Computed properties of TaNbHf3Mn (R3m)

TaNbHf3Mn was built from TaNbV3Mn (R3m; itself made from Ta2V3Mn by substitution) by replacing V by Hf.

How was it computed?
The geometry is from PBE (VASP, 500 eV cutoff) under symmetry constraints. Single-point runs followed with r2SCAN (GPAW). Values from the machine-learned potential MACE-MPA-0 follow a separate relaxation.

Computing times, on virtual CPUs of a shared server
Method | k-points | One run
PBE (VASP) | 10×10×10 | not given
r2SCAN (GPAW) | 10×10×10 | 3.9 min on 8 CPUs
MACE-MPA-0 | n/a | under 1 s on 1 CPU
One run is the wall time to compute the 6-atom cell from scratch, at fixed geometry with those k-points, plus any analysis of its bands, orbitals and charges, which differs between methods.

A machine-learned potential finds that this structure, once disturbed, distorts and gains at least 97 meV per atom. The density of states is a broadened average over interpolated bands, and can be 20% or more from the value at the Fermi level itself. The properties listed below are for a state with no moment on Mn. The formation energy's elemental references include antiferromagnetic fcc Mn.

Where are the atoms?
The crystal is trigonal (R3m). Its primitive cell in JSON:
{"lattice_angstrom": [[2.9416, 1.6983, 3.84], [-2.9416, 1.6983, 3.84], [0.0, -3.3966, 3.84]], "species": ["Hf", "Hf", "Hf", "Mn", "Nb", "Ta"], "fractional": [[0.0002, 0.5011, 0.0002], [0.5011, 0.0002, 0.0002], [0.0002, 0.0002, 0.5011], [0.0001, 0.0001, 0.0001], [0.384, 0.384, 0.384], [0.6145, 0.6145, 0.6145]]}

What does the calculation predict?
Formation energy (eV/atom): PBE gives 0.140, MACE-MPA-0 gives 0.193
Volume per atom (Å³): PBE gives 19.18, MACE-MPA-0 gives 19.07
Density of states at E_F (states/eV per atom): PBE gives 0.81, r2SCAN gives 0.66

It has no band gap in PBE.

What is known of its stability?
At 0 K, MACE-MPA-0 finds it unstable, with imaginary vibration at the zone centre (down to 43i cm⁻¹). In PBE it is unstable against its elements.